Relaxed structures: MoWS4

One point defect at a time was put into MoWS4: W vacancy; S-on-Mo antisite; O interstitial. The perfect cell has 24 atoms. Its lattice was held, and the atoms relaxed.

A neutral W vacancy in MoWS4 (P-6m2), 24-atom cell, relaxed in r2SCAN+D3(BJ) (VASP):
{"group": "P-6m2", "cell": {"a": 6.339, "c": 12.366}, "sites": [["Mo", "1d", "1/3", "2/3", 0.5], ["Mo", "3k", 0.3332, 0.1666, 0.5], ["S", "2h", "1/3", "2/3", 0.1214], ["S", "2i", "2/3", "1/3", 0.3744], ["S", "6n", 0.1667, 0.3334, 0.3743], ["S", "6n", 0.3288, 0.1644, 0.1263], ["W", "3j", 0.158, 0.316, 0]]}

A neutral S-on-Mo antisite in MoWS4 (P-6m2), 24-atom cell, relaxed in r2SCAN+D3(BJ) (VASP):
{"group": "Amm2", "cell": {"a": 12.366, "b": 6.339, "c": 10.979}, "sites": [["Mo", "2b", 0.5, 0, 0.3335], ["Mo", "4e", 0.5, 0.241, 0.584], ["S", "2b", 0.5, 0, 0.9015], ["S", "4c", 0.1262, 0, 0.8332], ["S", "4c", 0.1263, 0, 0.3335], ["S", "4c", 0.3749, 0, 0.1681], ["S", "4c", 0.3751, 0, 0.6639], ["S", "8f", 0.1264, 0.25, 0.0833], ["S", "8f", 0.3741, 0.2432, 0.4163], ["W", "2a", 0, 0, 0.1666], ["W", "2a", 0, 0, 0.6665], ["W", "4d", 0, 0.2498, 0.9168]]}

A neutral S-on-Mo antisite in MoWS4 (P-6m2), 24-atom cell, relaxed in PBE+D3(BJ) (VASP):
{"group": "Amm2", "cell": {"a": 12.106, "b": 6.302, "c": 10.916}, "sites": [["Mo", "2a", 0, 0, 0.1723], ["Mo", "4d", 0, 0.2418, 0.9204], ["S", "2a", 0, 0, 0.6047], ["S", "4c", 0.1279, 0, 0.8391], ["S", "4c", 0.129, 0, 0.3373], ["S", "4c", 0.3698, 0, 0.1708], ["S", "4c", 0.3699, 0, 0.6712], ["S", "8f", 0.1295, 0.2432, 0.0886], ["S", "8f", 0.3696, 0.2499, 0.921], ["W", "2b", 0.5, 0, 0.3378], ["W", "2b", 0.5, 0, 0.8379], ["W", "4e", 0.5, 0.2498, 0.5875]]}

A neutral O interstitial in MoWS4 (P-6m2), 24-atom cell, relaxed in r2SCAN+D3(BJ) (VASP):
25
Lattice="6.3385 0 0 -3.1693 5.4893 0 0 0 12.3658" pbc="T T T"
S 1.637 0.862 1.526
S 4.803 0.861 1.526
S 0.051 3.61 1.526
S 3.246 3.592 1.557
W 0.05 1.778 3.085
W 3.222 1.769 3.099
W -1.525 4.525 3.099
W 1.642 4.519 3.086
S 4.809 0.856 4.65
S 0.059 3.607 4.65
S 1.629 0.866 4.652
S 3.223 3.606 4.653
S -0.155 1.895 7.622
S 3.055 1.87 7.604
S -1.698 4.617 7.604
S 1.493 4.603 7.703
Mo 1.457 0.964 9.176
Mo 4.587 0.971 9.18
Mo -0.154 3.74 9.18
Mo 3.107 3.671 9.195
O 0.788 5.01 10.601
S -0.131 1.881 10.719
S 3.048 1.865 10.714
S -1.698 4.625 10.714
S 2.059 4.276 11.305

A neutral O interstitial in MoWS4 (P-6m2), 24-atom cell, relaxed in PBE+D3(BJ) (VASP):
25
Lattice="6.3025 0 0 -3.1512 5.4581 0 0 0 12.1061" pbc="T T T"
S 1.634 0.853 1.443
S 4.781 0.852 1.444
S 0.058 3.586 1.444
S 3.24 3.565 1.482
W 0.056 1.764 3.016
W 3.211 1.753 3.034
W -1.508 4.496 3.034
W 1.64 4.488 3.018
S 4.789 0.847 4.597
S 1.624 0.859 4.6
S 0.066 3.582 4.597
S 3.211 3.581 4.601
S -0.158 1.886 7.42
S 3.036 1.86 7.399
S -1.69 4.592 7.399
S 1.474 4.583 7.487
Mo 1.446 0.96 8.979
Mo 4.559 0.964 8.99
Mo -0.152 3.721 8.99
Mo 3.076 3.658 8.987
O 0.753 4.999 10.437
S -0.132 1.871 10.537
S 3.021 1.866 10.528
S -1.702 4.602 10.528
S 2.05 4.251 11.108
